Relaxed structures: TaC

Superlattices of TaC and TiC were built with (001) interfaces. Each has n planes of Ta and then n of Ti, and n was varied. Each stands free: its atoms and lattice relaxed, so the two kinds of layer share one in-plane lattice. The two pure crystals are given unstrained, in the same structure.

TaTiC2 (P4/mmm), 1 + 1 superlattice, relaxed in LDA (SIESTA):
{"group": "P4/mmm", "cell": {"a": 3.079, "c": 4.348}, "sites": [["C", "1b", 0, 0, 0.5], ["C", "1c", 0.5, 0.5, 0], ["Ta", "1d", 0.5, 0.5, 0.5], ["Ti", "1a", 0, 0, 0]]}
